Relaxed structures: WMoSi4

Films of WMoSi4 with (100) faces were cut to different thicknesses. Each has the bulk's composition, and bare surfaces. Indices refer to the conventional cell of the ordered crystal (C2/m). On the tetragonal axes of the simpler crystal in which Mo and W aren't told apart, (100) is of the type {001}. The in-plane lattice was held at the bulk's, and all atoms relaxed.

WMoSi4 (C2/m), relaxed in LDA (VASP):
{"group": "C2/m", "cell": {"a": 8.421, "b": 3.187, "c": 6.374, "beta": 112.24}, "sites": [["Mo", "2c", 0, 0, 0.5], ["Si", "4i", 0.165, 0.5, 0.333], ["Si", "4i", 0.1651, 0.5, 0.832], ["W", "2a", 0, 0, 0]]}

The (100) surface of WMoSi4 (C2/m), 3.9 Å film, relaxed in LDA (VASP):
6
Lattice="6.3743 0 0 0 3.1873 0 0 0 15.5703" pbc="T T F"
Si 0.001 0 6.566
Si 3.185 0 6.566
W 1.593 1.594 7.785
Mo 4.781 1.594 7.785
Si 0.001 0 9.005
Si 3.185 0 9.005

The (100) surface of WMoSi4 (C2/m), 7.8 Å film, relaxed in LDA (VASP):
12
Lattice="6.3743 0 0 0 3.1873 0 0 0 19.4604" pbc="T T F"
Si 3.191 0 6.599
Si 6.369 0 6.597
W 1.592 1.594 7.818
Mo 4.782 1.594 7.81
Si 3.19 0 9.103
Si 6.371 0 9.102
Si 1.59 1.594 10.358
Si 4.783 1.594 10.359
W 3.188 0 11.642
Mo 6.372 0 11.65
Si 1.589 1.594 12.862
Si 4.785 1.594 12.864

The (100) surface of WMoSi4 (C2/m), 11.7 Å film, relaxed in LDA (VASP):
18
Lattice="6.3743 0 0 0 3.1873 0 0 0 23.3506" pbc="T T F"
Si 3.189 0 6.584
Si 6.372 0 6.583
W 1.593 1.594 7.811
Mo 4.781 1.594 7.796
Si 3.191 0 9.078
Si 6.37 0 9.077
Si 1.589 1.594 10.372
Si 4.784 1.594 10.374
Mo 0 0 11.675
W 3.187 0 11.675
Si 1.589 1.594 12.977
Si 4.784 1.594 12.978
Si 0.003 0 14.274
Si 3.183 0 14.273
W 4.781 1.594 15.539
Mo 1.593 1.594 15.554
Si 0.001 0 16.767
Si 3.185 0 16.767

The (100) surface of WMoSi4 (C2/m), 15.6 Å film, relaxed in LDA (VASP):
24
Lattice="6.3743 0 0 0 3.1873 0 0 0 27.2407" pbc="T T F"
Si 3.188 0 6.573
Si 6.372 0 6.573
W 1.593 1.594 7.808
Mo 4.781 1.594 7.794
Si 3.19 0 9.07
Si 6.371 0 9.069
Si 1.59 1.594 10.362
Si 4.784 1.594 10.363
W 3.188 0 11.67
Mo 6.373 0 11.668
Si 1.589 1.594 12.951
Si 4.785 1.594 12.953
Si 0.003 0 14.29
Si 3.182 0 14.288
Mo 1.594 1.594 15.573
W 4.779 1.594 15.571
Si 0.003 0 16.879
Si 3.183 0 16.877
Si 1.596 1.594 18.172
Si 4.777 1.594 18.171
W 0 0 19.433
Mo 3.186 0 19.447
Si 1.595 1.594 20.668
Si 4.779 1.594 20.668
